Relaxed structures: MgAgCuIn

Films of MgAgCuIn with (110) faces were cut to different thicknesses. Each has the bulk's composition, and bare surfaces. The in-plane lattice was held at the bulk's, and all atoms relaxed.

The (110) surface of MgAgCuIn (F-43m), 4.6 Å film, relaxed in r2SCAN (VASP):
8
Lattice="6.5105 0 0 0 4.6036 0 0 0 15.2875" pbc="T T F"
Mg 3.327 2.302 6.42
In 6.428 2.302 6.398
Ag 1.598 0 6.487
Cu 4.923 0 6.74
Cu 1.668 2.302 8.547
Ag 4.853 2.302 8.8
Mg 0.072 0 8.868
In 3.172 0 8.89

The (110) surface of MgAgCuIn (F-43m), 4.6 Å film, relaxed in PBEsol (VASP):
8
Lattice="6.4733 0 0 0 4.5773 0 0 0 15.2875" pbc="T T F"
Mg 3.299 2.289 6.376
In 6.396 2.289 6.408
Ag 1.561 0 6.526
Cu 4.926 0 6.758
Cu 1.69 2.289 8.53
Ag 4.798 2.289 8.762
Mg 0.062 0 8.911
In 3.16 0 8.88

The (110) surface of MgAgCuIn (F-43m), 6.9 Å film, relaxed in r2SCAN (VASP):
12
Lattice="6.5105 0 0 0 4.6036 0 0 0 17.575" pbc="T T F"
In 6.445 2.302 6.302
Ag 1.597 0 6.415
Mg 3.279 2.302 6.425
Cu 4.921 0 6.663
Mg 0.076 0 8.788
In 3.207 0 8.788
Cu 1.595 2.302 8.788
Ag 4.956 2.302 8.788
Cu 4.921 0 10.912
Mg 3.279 2.302 11.15
Ag 1.597 0 11.16
In 6.445 2.302 11.273

The (110) surface of MgAgCuIn (F-43m), 6.9 Å film, relaxed in PBEsol (VASP):
12
Lattice="6.4733 0 0 0 4.5773 0 0 0 17.575" pbc="T T F"
In 6.415 2.289 6.328
Ag 1.587 0 6.438
Mg 3.259 2.289 6.414
Cu 4.897 0 6.676
Mg 0.071 0 8.788
In 3.189 0 8.788
Cu 1.593 2.289 8.788
Ag 4.908 2.289 8.788
Cu 4.897 0 10.899
Ag 1.587 0 11.137
Mg 3.259 2.289 11.161
In 6.415 2.289 11.247

The (110) surface of MgAgCuIn (F-43m), 9.2 Å film, relaxed in r2SCAN (VASP):
16
Lattice="6.5105 0 0 0 4.6036 0 0 0 19.8625" pbc="T T F"
In 6.417 2.302 6.039
Mg 3.25 2.302 6.429
Ag 1.412 0 6.611
Cu 5.099 0 6.763
Cu 1.467 2.302 8.559
Ag 5.093 2.302 8.596
In 3.261 0 8.724
Mg 0.042 0 9.067
Mg 3.298 2.302 10.795
In 0.006 2.302 11.138
Ag 1.838 0 11.266
Cu 4.722 0 11.303
Cu 1.844 2.302 13.1
Ag 4.667 2.302 13.251
Mg 6.506 0 13.434
In 3.162 0 13.823

The (110) surface of MgAgCuIn (F-43m), 9.2 Å film, relaxed in PBEsol (VASP):
16
Lattice="6.4733 0 0 0 4.5773 0 0 0 19.8625" pbc="T T F"
In 6.39 2.289 6.067
Mg 3.233 2.289 6.419
Ag 1.411 0 6.637
Cu 5.069 0 6.779
Cu 1.456 2.289 8.544
Ag 5.053 2.289 8.59
In 3.242 0 8.741
Mg 0.039 0 9.078
Mg 3.275 2.289 10.785
In 0.006 2.289 11.122
Ag 1.817 0 11.272
Cu 4.692 0 11.318
Cu 1.832 2.289 13.083
Ag 4.648 2.289 13.226
Mg 6.469 0 13.444
In 3.154 0 13.795
